Orthorhombic ScCoP from first principles

The starting structure is Materials Project mp-1103160.

VASP relaxed the atoms and the lattice in PBE, with PBE PAW potentials (P, Sc_sv, Co), a 520 eV cutoff, Gaussian smearing of 0.1 eV and 4×7×4 k-points along the computed cell's own vectors. The spins are collinear and spin–orbit coupling is left out, so no moment has an orbital part. An atom's moment is the part within a sphere round it, so the atoms' moments needn't add up to the cell's.

Computing times, on virtual CPUs of a shared server
Method | k-points | Work | Runs | Total CPU time
PBE (VASP) | 4×7×4 | 1 cell of 12 atoms, relaxed | 6 | 3 h
A total includes any relaxation, mostly from another method's geometry, and further runs for band edges, spin states, other properties or references, whose cells and meshes can differ.

The PBE formation energy is against the pure elements, each relaxed by the same method, and has no fitted corrections. In a test on known compounds, such values lay typically 0.05 eV per atom from measured enthalpies, and over 0.18 in one case of ten. It doesn't show whether the crystal is stable against other compounds.

Net spin moment of the 12-atom cell: PBE gives 0.03 μB
Formation energy: PBE gives −1.152 eV/atom
Volume: PBE gives 13.71 Å³ per atom

In PBE the state given has no atom with a moment of 0.1 μB or more, and no gap or one of under 0.1 eV. Its spins started with sizes of 2.5 μB on Co. The crystal was first relaxed from a start with parallel spins, and two other patterns of signs were then tried at that geometry. Both ended with much the same moments as the first. An order that wasn't tried may lie lower. The relaxation kept the symmetry of the atoms and their starting spins. Any distortions of under 0.02 Å were then averaged out.

The crystal is orthorhombic, Pnma (No. 62), with a = 6.270 Å, b = 3.750 Å, c = 6.999 Å. These and the sites are of the conventional cell, and the computed one has 12 atoms.

Element | Site | Position | Spin moment in PBE (μB)
P | 4c | 0.2798, 1/4, 0.1141 | 0.00
Sc | 4c | 0.0170, 1/4, 0.8148 | 0.00
Co | 4c | 0.1468, 1/4, 0.4385 | 0.01

The measured lattice constant b is 3.75 Å (Z. Naturforsch. B 40, 900, 1985), while PBE gives 3.750 Å. The measured lattice constant a is 6.268 Å (Z. Naturforsch. B 40, 900, 1985), while PBE gives 6.270 Å. The measured lattice constant c is 7.05 Å (Z. Naturforsch. B 40, 900, 1985), while PBE gives 6.999 Å.